Relaxed structures: Mg2InHf3Ir6

In Mg2InHf3Ir6, every In atom was replaced by Li or Mn. Each began in the structure of Mg2InHf3Ir6, and the atoms and the lattice relaxed within its symmetry.

Mg2InHf3Ir6 (Immm), relaxed in BEEF-vdW (VASP):
{"group": "Immm", "cell": {"a": 4.454, "b": 6.757, "c": 13.362}, "sites": [["Hf", "2d", 0, 0.5, 0], ["Hf", "4j", 0, 0.5, 0.334], ["In", "2a", 0, 0, 0], ["Ir", "4h", 0, 0.2419, 0.5], ["Ir", "8l", 0, 0.2539, 0.1686], ["Mg", "4i", 0, 0, 0.3322]]}

Mg2InHf3Ir6 (Immm), relaxed in r2SCAN+rVV10 (our DFT code):
{"group": "Immm", "cell": {"a": 4.404, "b": 6.668, "c": 13.211}, "sites": [["Hf", "2d", 0, 0.5, 0], ["Hf", "4j", 0, 0.5, 0.3339], ["In", "2a", 0, 0, 0], ["Ir", "4h", 0, 0.2426, 0.5], ["Ir", "8l", 0, 0.2535, 0.1684], ["Mg", "4i", 0, 0, 0.3323]]}

Mg2InHf3Ir6 (Immm), relaxed in HSE06 (our DFT code):
{"group": "Immm", "cell": {"a": 4.414, "b": 6.669, "c": 13.243}, "sites": [["Hf", "2d", 0, 0.5, 0], ["Hf", "4j", 0, 0.5, 0.3337], ["In", "2a", 0, 0, 0], ["Ir", "4h", 0, 0.2429, 0.5], ["Ir", "8l", 0, 0.2533, 0.1683], ["Mg", "4i", 0, 0, 0.3324]]}

Mg2InHf3Ir6 (Immm), relaxed in HSEsol (our DFT code):
{"group": "Immm", "cell": {"a": 4.382, "b": 6.626, "c": 13.146}, "sites": [["Hf", "2d", 0, 0.5, 0], ["Hf", "4j", 0, 0.5, 0.3338], ["In", "2a", 0, 0, 0], ["Ir", "4h", 0, 0.243, 0.5], ["Ir", "8l", 0, 0.2533, 0.1682], ["Mg", "4i", 0, 0, 0.3324]]}

LiMg2Hf3Ir6 (Immm), relaxed in PBEsol (our DFT code):
{"group": "Immm", "cell": {"a": 4.443, "b": 6.28, "c": 13.315}, "sites": [["Hf", "2d", 0, 0.5, 0], ["Hf", "4j", 0, 0.5, 0.334], ["Ir", "4h", 0, 0.2532, 0.5], ["Ir", "8l", 0, 0.2482, 0.1656], ["Li", "2a", 0, 0, 0], ["Mg", "4i", 0, 0, 0.3337]]}

LiMg2Hf3Ir6 (Immm), relaxed in r2SCAN+rVV10 (our DFT code):
{"group": "Immm", "cell": {"a": 4.448, "b": 6.289, "c": 13.33}, "sites": [["Hf", "2d", 0, 0.5, 0], ["Hf", "4j", 0, 0.5, 0.3343], ["Ir", "4h", 0, 0.2525, 0.5], ["Ir", "8l", 0, 0.2485, 0.1658], ["Li", "2a", 0, 0, 0], ["Mg", "4i", 0, 0, 0.3336]]}

Mg2MnHf3Ir6 (Immm), spin-polarized, relaxed in PBEsol (our DFT code):
{"group": "Immm", "cell": {"a": 4.461, "b": 6.304, "c": 13.387}, "sites": [["Hf", "2d", 0, 0.5, 0], ["Hf", "4j", 0, 0.5, 0.3337], ["Ir", "4h", 0, 0.2525, 0.5], ["Ir", "8l", 0, 0.2487, 0.1656], ["Mg", "4i", 0, 0, 0.3332], ["Mn", "2a", 0, 0, 0]]}

Mg2MnHf3Ir6 (Immm), spin-polarized, relaxed in BEEF-vdW (VASP):
{"group": "Immm", "cell": {"a": 4.52, "b": 6.388, "c": 13.565}, "sites": [["Hf", "2d", 0, 0.5, 0], ["Hf", "4j", 0, 0.5, 0.334], ["Ir", "4h", 0, 0.2513, 0.5], ["Ir", "8l", 0, 0.2494, 0.166], ["Mg", "4i", 0, 0, 0.3331], ["Mn", "2a", 0, 0, 0]]}

Mg2MnHf3Ir6 (Immm), spin-polarized, relaxed in r2SCAN+rVV10 (our DFT code):
{"group": "Immm", "cell": {"a": 4.47, "b": 6.318, "c": 13.417}, "sites": [["Hf", "2d", 0, 0.5, 0], ["Hf", "4j", 0, 0.5, 0.3339], ["Ir", "4h", 0, 0.2506, 0.5], ["Ir", "8l", 0, 0.2496, 0.1663], ["Mg", "4i", 0, 0, 0.3331], ["Mn", "2a", 0, 0, 0]]}

Mg2MnHf3Ir6 (Immm), spin-polarized, relaxed in HSE06 (our DFT code):
{"group": "Immm", "cell": {"a": 4.481, "b": 6.333, "c": 13.447}, "sites": [["Hf", "2d", 0, 0.5, 0], ["Hf", "4j", 0, 0.5, 0.3339], ["Ir", "4h", 0, 0.2494, 0.5], ["Ir", "8l", 0, 0.2502, 0.1667], ["Mg", "4i", 0, 0, 0.3331], ["Mn", "2a", 0, 0, 0]]}

Mg2MnHf3Ir6 (Immm), spin-polarized, relaxed in HSEsol (our DFT code):
{"group": "Immm", "cell": {"a": 4.449, "b": 6.287, "c": 13.351}, "sites": [["Hf", "2d", 0, 0.5, 0], ["Hf", "4j", 0, 0.5, 0.334], ["Ir", "4h", 0, 0.2496, 0.5], ["Ir", "8l", 0, 0.25, 0.1666], ["Mg", "4i", 0, 0, 0.3331], ["Mn", "2a", 0, 0, 0]]}
